Relaxed structures: Mn2AsPS6

In a sheet of Mn2AsPS6, every S atom was replaced by O, Se or Te. Each began in the structure of Mn2AsPS6, and the atoms and the in-plane lattice relaxed within its symmetry.

A sheet of Mn2AsPO6, spin-polarized, not the ground state, unstable to distortion according to a learned potential, relaxed in PBEsol (VASP):
10
Lattice="5.1954 -0.0019 0 -2.596 4.5003 0 0 0 15.5214" pbc="T T F"
As 0 0 5.893
O 3.627 -0.001 6.796
O 0.785 1.358 6.796
O -1.812 3.141 6.796
Mn 2.598 1.499 7.722
Mn 0.001 3 7.722
P 0 0 9.085
O 1.506 -0.001 9.156
O -0.753 1.305 9.156
O 1.846 3.194 9.156

A sheet of Mn2AsPSe6, spin-polarized, relaxed in PBEsol (VASP):
10
Lattice="6.332 -0.0024 0 -3.164 5.4849 0 0 0 16.285" pbc="T T F"
As 0 0 6.609
Se 3.807 -0.001 6.788
Se 1.263 2.186 6.788
Se -1.902 3.298 6.788
Mn 3.167 1.827 8.353
Mn 0.001 3.656 8.353
P 0 0 9.019
Se 2.069 -0.001 9.869
Se -1.034 1.792 9.869
Se 2.133 3.691 9.869

A sheet of Mn2AsPTe6, spin-polarized, relaxed in PBEsol (VASP):
10
Lattice="6.7301 -0.0025 0 -3.3629 5.8297 0 0 0 16.5878" pbc="T T F"
As 0 0 6.81
Te 3.934 -0.001 6.924
Te 1.399 2.421 6.924
Te -1.966 3.408 6.924
Mn 3.366 1.942 8.561
Mn 0.001 3.886 8.561
P 0 0 9.145
Te 2.367 -0.001 10.016
Te -1.183 2.051 10.016
Te 2.183 3.777 10.016

A sheet of Mn2AsPSe6, held on the lattice of Mn2AsPS6, spin-polarized, relaxed in PBEsol (VASP):
10
Lattice="5.8864 -0.0022 0 -2.9413 5.0989 0 0 0 16.3031" pbc="T T F"
As 0 0 5.769
Se 3.636 -0.001 6.785
Se 1.126 1.948 6.785
Se -1.817 3.15 6.785
Mn 2.944 1.698 8.377
Mn 0.001 3.399 8.377
P 0 0 8.933
Se 2.07 -0.001 9.902
Se -1.035 1.793 9.902
Se 1.909 3.304 9.902
